Relaxed structures: IrIn2

A uniaxial stress strained IrIn2 along [100]. Positive strain is tensile. The atoms and the rest of the lattice relaxed, so that the only stress is the imposed one.

IrIn2 (Fddd), -0.75% uniaxial strain along [100], relaxed in r2SCAN (doubtful: the result may have an error that comes from the set-up or the analysis):
{"group": "Fddd", "origin": 2, "cell": {"a": 5.319, "b": 9.925, "c": 18.108}, "sites": [["In", "16f", 0.125, 0.2789, 0.125], ["In", "16g", 0.125, 0.125, 0.5391], ["Ir", "16g", 0.125, 0.125, 0.2562]]}

IrIn2 (Fddd), -0.75% uniaxial strain along [100], relaxed in PBEsol (doubtful: the result may have an error that comes from the set-up or the analysis):
{"group": "Fddd", "origin": 2, "cell": {"a": 5.293, "b": 9.81, "c": 18.078}, "sites": [["In", "16f", 0.125, 0.2804, 0.625], ["In", "16g", 0.125, 0.125, 0.04], ["Ir", "16g", 0.125, 0.125, 0.4942]]}

IrIn2 (Fddd), -0.75% uniaxial strain along [100], relaxed in HSE06 (doubtful: the result may have an error that comes from the set-up or the analysis):
{"group": "Fddd", "origin": 2, "cell": {"a": 5.297, "b": 9.908, "c": 18.151}, "sites": [["In", "16f", 0.125, 0.2788, 0.625], ["In", "16g", 0.125, 0.125, 0.0366], ["Ir", "16g", 0.125, 0.125, 0.4938]]}

IrIn2 (Fddd), -1.5% uniaxial strain along [100], relaxed in r2SCAN (doubtful: the result may have an error that comes from the set-up or the analysis):
{"group": "Fddd", "origin": 2, "cell": {"a": 5.279, "b": 9.955, "c": 18.148}, "sites": [["In", "16f", 0.125, 0.2785, 0.625], ["In", "16g", 0.125, 0.125, 0.0392], ["Ir", "16g", 0.125, 0.125, 0.4937]]}

IrIn2 (Fddd), -1.5% uniaxial strain along [100], relaxed in PBEsol (doubtful: the result may have an error that comes from the set-up or the analysis):
{"group": "Fddd", "origin": 2, "cell": {"a": 5.253, "b": 9.838, "c": 18.116}, "sites": [["In", "16f", 0.125, 0.2799, 0.125], ["In", "16g", 0.125, 0.125, 0.5401], ["Ir", "16g", 0.125, 0.125, 0.2559]]}

IrIn2 (Fddd), -1.5% uniaxial strain along [100], relaxed in HSE06 (doubtful: the result may have an error that comes from the set-up or the analysis):
{"group": "Fddd", "origin": 2, "cell": {"a": 5.257, "b": 9.941, "c": 18.192}, "sites": [["In", "16f", 0.125, 0.2784, 0.125], ["In", "16g", 0.125, 0.125, 0.5365], ["Ir", "16g", 0.125, 0.125, 0.2563]]}

IrIn2 (Fddd), -2.25% uniaxial strain along [100], relaxed in r2SCAN (doubtful: the result may have an error that comes from the set-up or the analysis):
{"group": "Fddd", "origin": 2, "cell": {"a": 5.239, "b": 9.986, "c": 18.187}, "sites": [["In", "16f", 0.125, 0.278, 0.125], ["In", "16g", 0.125, 0.125, 0.5392], ["Ir", "16g", 0.125, 0.125, 0.2564]]}

IrIn2 (Fddd), -2.25% uniaxial strain along [100], relaxed in PBEsol (doubtful: the result may have an error that comes from the set-up or the analysis):
{"group": "Fddd", "origin": 2, "cell": {"a": 5.213, "b": 9.868, "c": 18.156}, "sites": [["In", "16f", 0.125, 0.2794, 0.125], ["In", "16g", 0.125, 0.125, 0.5402], ["Ir", "16g", 0.125, 0.125, 0.256]]}

IrIn2 (Fddd), -2.25% uniaxial strain along [100], relaxed in HSE06 (doubtful: the result may have an error that comes from the set-up or the analysis):
{"group": "Fddd", "origin": 2, "cell": {"a": 5.217, "b": 9.972, "c": 18.232}, "sites": [["In", "16f", 0.125, 0.2779, 0.625], ["In", "16g", 0.125, 0.125, 0.0366], ["Ir", "16g", 0.125, 0.125, 0.4936]]}

IrIn2 (Fddd), -2.25% uniaxial strain along [100], other dimensions held, relaxed in r2SCAN (doubtful: the result may have an error that comes from the set-up or the analysis):
{"group": "Fddd", "origin": 2, "cell": {"a": 5.239, "b": 9.894, "c": 18.075}, "sites": [["In", "16f", 0.125, 0.2788, 0.625], ["In", "16g", 0.125, 0.125, 0.0399], ["Ir", "16g", 0.125, 0.125, 0.4938]]}

IrIn2 (Fddd), -2.25% uniaxial strain along [100], other dimensions held, relaxed in PBEsol (doubtful: the result may have an error that comes from the set-up or the analysis):
{"group": "Fddd", "origin": 2, "cell": {"a": 5.213, "b": 9.782, "c": 18.04}, "sites": [["In", "16f", 0.125, 0.2802, 0.625], ["In", "16g", 0.125, 0.125, 0.0407], ["Ir", "16g", 0.125, 0.125, 0.4942]]}

IrIn2 (Fddd), -2.25% uniaxial strain along [100], other dimensions held, relaxed in HSE06 (doubtful: the result may have an error that comes from the set-up or the analysis):
{"group": "Fddd", "origin": 2, "cell": {"a": 5.217, "b": 9.878, "c": 18.117}, "sites": [["In", "16f", 0.125, 0.2787, 0.125], ["In", "16g", 0.125, 0.125, 0.5377], ["Ir", "16g", 0.125, 0.125, 0.2562]]}
